Relaxed structures: NbCo4Ag

In NbCo4Ag, a fraction x of the Co atoms was replaced by Ni. Every composition used one cell of 6 atoms with 4 of these sites, and the atoms and the lattice relaxed.

NbCo4Ag (F-43m), spin-polarized, relaxed in LDA:
{"group": "F-43m", "cell": {"a": 6.567}, "sites": [["Ag", "4c", 0.25, 0.25, 0.25], ["Co", "16e", 0.1247, 0.1247, 0.6247], ["Nb", "4a", 0, 0, 0]]}

NbCo3NiAg (R3m), spin-polarized, relaxed in LDA:
{"group": "R3m", "cell": {"a": 4.633, "c": 11.445}, "sites": [["Ag", "3a", 0, 0, 0.2502], ["Co", "9b", 0.0007, 0.5004, 0.1245], ["Nb", "3a", 0, 0, 0.002], ["Ni", "3a", 0, 0, 0.6242]]}

NbCo2Ni2Ag (Imm2), spin-polarized, relaxed in LDA (doubtful):
{"group": "Imm2", "cell": {"a": 4.636, "b": 4.642, "c": 6.594}, "sites": [["Ag", "2b", 0, 0.5, 0.7504], ["Co", "4d", 0, 0.2491, 0.3746], ["Nb", "2a", 0, 0, 0.0029], ["Ni", "4c", 0.2495, 0, 0.6238]]}

NbCo2Ni2Ag (Imm2), spin-polarized, relaxed in r2SCAN (doubtful):
{"group": "Imm2", "cell": {"a": 4.661, "b": 4.785, "c": 6.792}, "sites": [["Ag", "2b", 0, 0.5, 0.2522], ["Co", "4c", 0.2436, 0.5, 0.8752], ["Nb", "2a", 0, 0, 0.0076], ["Ni", "4d", 0, 0.251, 0.6199]]}

NbCoNi3Ag (R3m), relaxed in LDA:
{"group": "R3m", "cell": {"a": 4.641, "c": 11.447}, "sites": [["Ag", "3a", 0, 0, 0.7503], ["Co", "3a", 0, 0, 0.3749], ["Nb", "3a", 0, 0, 0.0013], ["Ni", "9b", 0.167, 0.3341, 0.2078]]}

NbCoNi3Ag (R3m), relaxed in r2SCAN:
{"group": "R3m", "cell": {"a": 4.705, "c": 11.613}, "sites": [["Ag", "3a", 0, 0, 0.7505], ["Co", "3a", 0, 0, 0.3748], ["Nb", "3a", 0, 0, 0.0014], ["Ni", "9b", 0.1671, 0.3342, 0.2078]]}

NbNi4Ag (F-43m), relaxed in LDA:
{"group": "F-43m", "cell": {"a": 6.588}, "sites": [["Ag", "4c", 0.25, 0.25, 0.25], ["Nb", "4a", 0, 0, 0], ["Ni", "16e", 0.1249, 0.1249, 0.6249]]}

NbNi4Ag (F-43m), relaxed in r2SCAN:
{"group": "F-43m", "cell": {"a": 6.681}, "sites": [["Ag", "4c", 0.25, 0.25, 0.25], ["Nb", "4a", 0, 0, 0], ["Ni", "16e", 0.1249, 0.1249, 0.6249]]}
